HfPbS3Te (P3m1)

This crystal was built from HfSnS3Te (P3m1; itself made from SnS2 by substitution) by replacing Sn by Pb.

Method
Our DFT code relaxed the cell in r2SCAN+rVV10, with our DFT code's soft PAW datasets, plane waves to 500 eV, Gaussian smearing of 0.1 eV. That geometry also served for RPA@r2SCAN (VASP). A copy was also relaxed with rVV10 (our DFT code).

Computing times, on virtual CPUs of a shared Intel Xeon server
Method | k-points | One run
r2SCAN+rVV10 (our DFT code) | 12×12×3 | 2.6 min on 1 CPU
rVV10 (our DFT code) | 12×12×3 | 2 min on 1 CPU
r2SCAN (VASP) | 12×12×3 | not given
HSE06 (our DFT code) | 10×10×3 | 2.5 min on 6 CPUs
RPA@r2SCAN (VASP) | n/a | not given
One run is the wall time to compute the 6-atom cell from scratch, at fixed geometry with those k-points, plus any analysis of its bands, orbitals and charges, which differs between methods. The RPA's time for a cell covers about twenty starts of its program, on the primitive cell and several k-meshes, which count as one run.

A machine-learned potential finds that this structure, once disturbed, distorts and gains at least 90 meV per atom. The formation energy's elemental references include the S8 molecule. The RPA's numerical error is about 5 meV per atom in a crystal with a clear gap and 15 in one without, or at times three times that, so it doesn't resolve smaller differences. The density of states is a broadened average over interpolated bands, and can be 20% or more from the value at the Fermi level itself.

Properties
Method | Formation energy (eV/atom) | Volume per atom (Å³) | Bulk modulus (GPa) | Density of states at E_F (states/eV per atom)
r2SCAN+rVV10 | −0.944 | 25.98 | n/a | 0.37
rVV10 | −0.845 | 26.80 | 32 | 0.42
RPA@r2SCAN | −0.902 | n/a | n/a | n/a

It has no band gap in r2SCAN+rVV10, and the states at the Fermi level are mainly Te p and S p. It has none in HSE06 either. VdW-DF2 in the program VASP disagrees on the volume per atom, giving 29.59 Å³.

Stability
At 0 K, r2SCAN+rVV10 finds no imaginary vibration at the zone centre.

Structure
data_HfPbS3Te
_symmetry_space_group_name_H-M 'P3m1'
_symmetry_Int_Tables_number 156
_cell_length_a 3.683
_cell_length_b 3.683
_cell_length_c 13.271
_cell_angle_alpha 90
_cell_angle_beta 90
_cell_angle_gamma 120
loop_
_atom_site_label
_atom_site_fract_x
_atom_site_fract_y
_atom_site_fract_z
S1 0.6667 0.3333 0.7204
S2 0.3333 0.6667 0.2801
S3 0 0 0.5072
Pb1 0.6667 0.3333 0.1618
Te1 0 0 0.9673
Hf1 0.3333 0.6667 0.6131